Relaxed structures: Ga2AlN3

One point defect at a time was put into Ga2AlN3: Al vacancy; Ga-on-Al antisite; Ga vacancy. The perfect cell has 30 atoms. Its lattice was held, and the atoms relaxed.

A neutral Al vacancy in Ga2AlN3 (I-4m2), 30-atom cell, spin-polarized, relaxed in PBEsol (VASP):
{"group": "I-4", "cell": {"a": 7.054, "c": 13.337}, "sites": [["Al", "8g", 0.0951, 0.2995, 0.5014], ["Ga", "4e", 0, 0, 0.3343], ["Ga", "8g", 0.0982, 0.2999, 0.8353], ["Ga", "8g", 0.1032, 0.299, 0.1649], ["N", "2c", 0, 0.5, 0.25], ["N", "4f", 0, 0.5, 0.58], ["N", "8g", 0.0993, 0.7996, 0.7503], ["N", "8g", 0.102, 0.8026, 0.4203], ["N", "8g", 0.1114, 0.7752, 0.0887]]}

A neutral Ga-on-Al antisite in Ga2AlN3 (I-4m2), 30-atom cell, relaxed in PBEsol (VASP):
{"group": "I-4", "cell": {"a": 7.054, "c": 13.337}, "sites": [["Al", "8g", 0.0982, 0.2997, 0.5001], ["Ga", "2a", 0, 0, 0], ["Ga", "4e", 0, 0, 0.3349], ["Ga", "8g", 0.1006, 0.3008, 0.8347], ["Ga", "8g", 0.1007, 0.3006, 0.1653], ["N", "2c", 0, 0.5, 0.25], ["N", "4f", 0, 0.5, 0.5793], ["N", "8g", 0.0993, 0.8002, 0.7504], ["N", "8g", 0.1009, 0.8007, 0.4208], ["N", "8g", 0.1024, 0.7949, 0.0811]]}

A neutral Ga vacancy in Ga2AlN3 (I-4m2), 30-atom cell, spin-polarized, relaxed in PBEsol (VASP):
29
Lattice="-6.3097 3.1549 0 -3.1549 -6.3097 0 1.5774 -4.7323 6.6685" pbc="T T T"
Al -6.31 -3.155 0.004
Al -6.324 -0.02 0
Al -3.14 0.02 0
N -4.729 -3.161 1.057
N -1.583 -3.158 1.057
N -7.89 -3.149 1.057
N -4.732 0 1.056
N -1.572 0.003 1.057
Ga -7.908 -4.717 2.198
Ga -4.723 -4.721 2.206
Ga -1.587 -4.744 2.206
Ga -4.712 -1.593 2.198
Ga -1.577 -1.577 2.192
N -6.317 -4.882 3.23
N -6.303 -1.428 3.23
N -3.164 -7.878 3.331
N -3.155 -4.732 3.332
N -3.146 -1.587 3.331
Ga -6.314 -6.312 4.483
Ga -3.149 -6.305 4.463
Ga -3.16 -3.159 4.463
Ga 0.004 -3.152 4.483
N -1.577 -9.465 5.614
N -4.742 -6.32 5.613
N -1.568 -3.145 5.613
N -1.717 -6.304 5.713
N -4.593 -3.16 5.713
Al -1.589 -11.032 6.663
Al -1.566 -7.897 6.663
